Pt6SnPb (Fm-3m)

This crystal was modelled from Pt3Sn (Pm-3m) by making a 1 + 1 superlattice of Sn and Pb (111) planes.

How was it computed?
r2SCAN: meta-GGA DFT (VASP), gave the structure
HSE06: hybrid DFT (VASP), at the r2SCAN geometry
PET-OMat-S: machine-learned potential, relaxed for itself
LAK: meta-GGA DFT (VASP), relaxed for itself

Computing times, on virtual CPUs of a shared AMD EPYC server
Method | k-points | One run
r2SCAN (VASP) | 7×7×7 | not given
r2SCAN (GPAW) | 7×7×7 | 9.2 min on 8 CPUs
rMS-RPBEl (VASP) | 7×7×7 | not given
LAK (VASP) | 7×7×7 | not given
HSE06 (VASP) | 6×6×6 | not given
PET-OMat-S | n/a | under 1 s on 1 CPU
One run is the wall time to compute the 8-atom cell from scratch, at fixed geometry with those k-points, plus any analysis of its bands, orbitals and charges, which differs between methods. HSE06 (VASP) takes its exact exchange from every second k-point along each axis.

HSE06 tends to make a metal's bands too wide and its moments too large, so a GGA is often nearer to measurement. The density of states is a broadened average over interpolated bands, and can be 20% or more from the value at the Fermi level itself. The k-mesh alone can make changes of about 3% in the density of states, so its trend here is hardly resolved.

Where are the atoms?
The crystal is cubic, Fm-3m (No. 225), with a = 8.128 Å. Its sites are Pb 4a (0, 0, 0); Sn 4b (0, 0, 1/2); Pt 24d (0, 1/4, 1/4).

What does the calculation predict?
Property | r2SCAN | HSE06 | PET-OMat-S | LAK
Formation energy (eV/atom) | −0.248 | n/a | −0.222 | −0.197
Volume per atom (Å³) | 16.78 | n/a | 17.15 | 17.67
Bulk modulus (GPa) | n/a | n/a | 180 | n/a
Density of states within 0.4 eV of E_F (states/eV per atom) | 0.32 | 0.22 | n/a | 0.34

It has no band gap in r2SCAN, and the states at the Fermi level are mainly Pt d. It has none in HSE06 either.

What is known of its stability?
At 0 K, PET-OMat-S finds no imaginary vibration in a supercell of 64 atoms.